Orthorhombic LuSbO4 from first principles

LuSbO4 was derived from LuNbO4 (P21; itself made from ZrO2 by substitution) by replacing Nb by Sb.

PBE: plane-wave DFT (VASP), gave the structure
SevenNet-0+D3(BJ): machine-learned potential, relaxed for itself
SCAN: meta-GGA DFT (VASP), relaxed for itself

Computing times, on virtual CPUs of a shared server
Method | k-points | One run
PBE (VASP) | 5×5×5 | 4.9 min on 1 CPU
SCAN (VASP) | 5×5×5 | 5.4 min on 2 CPUs
SevenNet-0+D3(BJ) | n/a | under 1 s on 1 CPU
One run is the wall time to compute the 12-atom cell from scratch, at fixed geometry with those k-points, plus any analysis of its bands, orbitals and charges, which differs between methods.

The cell's proportions changed by 22% as it relaxed.

Property | PBE | SevenNet-0+D3(BJ) | SCAN
Band gap (eV) | 1.49 | n/a | 2.26
Formation energy (eV/atom) | −2.301 | n/a | −2.577
Volume per atom (Å³) | 12.90 | 12.46 | 12.36
Bulk modulus (GPa) | 150 | 159 | n/a
Harmonic-mean electron mass (m_e) | 0.340 | n/a | 0.374
Harmonic-mean hole mass (m_e) | 1.67 | n/a | 1.67
Shear modulus (GPa) | 61 | 62 | n/a
Debye temperature from elasticity (K) | 399 | 399 | n/a
Highest TO phonon at Γ (cm⁻¹) | 682 | 716 | n/a

In PBE the gap is direct; the valence edge is mainly O p; the conduction edge is mainly O p and Sb s.

At 0 K, PBE finds no imaginary vibration at the zone centre.

The crystal is orthorhombic (P21212). Its primitive cell in extended XYZ format, in Å:
12
Lattice="5.2929 0 0.4209 0 4.9257 0 -0.4692 0 5.9013" pbc="T T T"
O 0.142 1.024 3.982
O 0.3 1.225 0.828
O 2.604 1.238 5.342
O 2.219 3.701 0.98
O 2.947 1.439 2.202
O 1.877 3.901 4.12
O 4.682 3.487 2.34
O 4.524 3.688 5.494
Sb 3.931 2.463 0.804
Sb 0.893 4.926 5.518
Lu 3.708 0 3.61
Lu 1.116 2.463 2.712

Lu has 6 O at 2.15 to 2.40 Å; Sb has 6 O at 1.99 to 2.12 Å.